Relaxed structures: MgYPt2

Films of MgYPt2 with (110) faces were cut to different thicknesses. Each has the bulk's composition, and bare surfaces. The in-plane lattice was held at the bulk's, and all atoms relaxed.

MgYPt2 (P4/mmm), relaxed in PBEsol (our DFT code):
{"group": "P4/mmm", "cell": {"a": 3.464, "c": 6.049}, "sites": [["Mg", "1b", 0, 0, 0.5], ["Pt", "2h", 0.5, 0.5, 0.2683], ["Y", "1a", 0, 0, 0]]}

MgYPt2 (P4/mmm), relaxed in r2SCAN (VASP) (doubtful: it relaxed to a cell whose proportions differ from the given one's by over 8%):
{"group": "P4/mmm", "cell": {"a": 3.381, "c": 6.453}, "sites": [["Mg", "1b", 0, 0, 0.5], ["Pt", "2h", 0.5, 0.5, 0.2742], ["Y", "1a", 0, 0, 0]]}

The (110) surface of MgYPt2 (P4/mmm), 4.9 Å film, relaxed in PBEsol (our DFT code):
8
Lattice="6.049 0 0 0 4.8989 0 0 0 15.4479" pbc="T T F"
Y 0 2.449 6.428
Mg 3.025 2.449 6.502
Pt 1.591 0 6.716
Pt 4.458 0 6.716
Pt 1.591 2.449 8.732
Pt 4.458 2.449 8.732
Mg 3.025 0 8.946
Y 0 0 9.02

The (110) surface of MgYPt2 (P4/mmm), 4.9 Å film, relaxed in r2SCAN (VASP):
8
Lattice="6.4534 0 0 0 4.7807 0 0 0 15.4479" pbc="T T F"
Y 0 2.39 6.441
Mg 3.227 2.39 6.483
Pt 1.753 0 6.765
Pt 4.701 0 6.765
Pt 1.753 2.39 8.683
Pt 4.701 2.39 8.683
Y 0 0 9.007
Mg 3.227 0 8.965

The (110) surface of MgYPt2 (P4/mmm), 7.3 Å film, relaxed in PBEsol (our DFT code):
12
Lattice="6.049 0 0 0 4.8989 0 0 0 17.8958" pbc="T T F"
Y 0 2.449 6.41
Mg 3.025 2.449 6.644
Pt 1.636 0 6.664
Pt 4.413 0 6.664
Y 0 0 8.948
Mg 3.025 0 8.948
Pt 1.543 2.449 8.948
Pt 4.506 2.449 8.948
Pt 1.636 0 11.232
Pt 4.413 0 11.232
Mg 3.025 2.449 11.252
Y 0 2.449 11.486

The (110) surface of MgYPt2 (P4/mmm), 7.3 Å film, relaxed in r2SCAN (VASP):
12
Lattice="6.4534 0 0 0 4.7807 0 0 0 17.8958" pbc="T T F"
Y 0 2.39 6.44
Pt 1.79 0 6.724
Pt 4.663 0 6.724
Mg 3.227 2.39 6.667
Y 0 0 8.948
Mg 3.227 0 8.948
Pt 1.676 2.39 8.948
Pt 4.777 2.39 8.948
Pt 1.79 0 11.172
Pt 4.663 0 11.172
Mg 3.227 2.39 11.229
Y 0 2.39 11.456

The (110) surface of MgYPt2 (P4/mmm), 9.8 Å film, relaxed in PBEsol (our DFT code):
16
Lattice="6.049 0 0 0 4.8989 0 0 0 20.3437" pbc="T T F"
Y 0 2.449 6.399
Mg 3.025 2.449 6.527
Pt 1.649 0 6.721
Pt 4.4 0 6.721
Pt 1.583 2.449 8.84
Pt 4.466 2.449 8.84
Y 0 0 8.967
Mg 3.025 0 9.083
Mg 3.025 2.449 11.26
Y 0 2.449 11.377
Pt 1.583 0 11.504
Pt 4.466 0 11.504
Pt 1.649 2.449 13.623
Pt 4.4 2.449 13.623
Mg 3.025 0 13.816
Y 0 0 13.945

The (110) surface of MgYPt2 (P4/mmm), 9.8 Å film, relaxed in r2SCAN (VASP):
16
Lattice="6.4534 0 0 0 4.7807 0 0 0 20.3437" pbc="T T F"
Y 0 2.39 6.462
Mg 3.227 2.39 6.595
Pt 1.812 0 6.82
Pt 4.641 0 6.82
Pt 1.723 2.39 8.877
Pt 4.73 2.39 8.877
Y 0 0 8.984
Mg 3.227 0 9.121
Mg 3.227 2.39 11.223
Y 0 2.39 11.359
Pt 1.723 0 11.466
Pt 4.73 0 11.466
Pt 1.812 2.39 13.524
Pt 4.641 2.39 13.524
Mg 3.227 0 13.749
Y 0 0 13.882
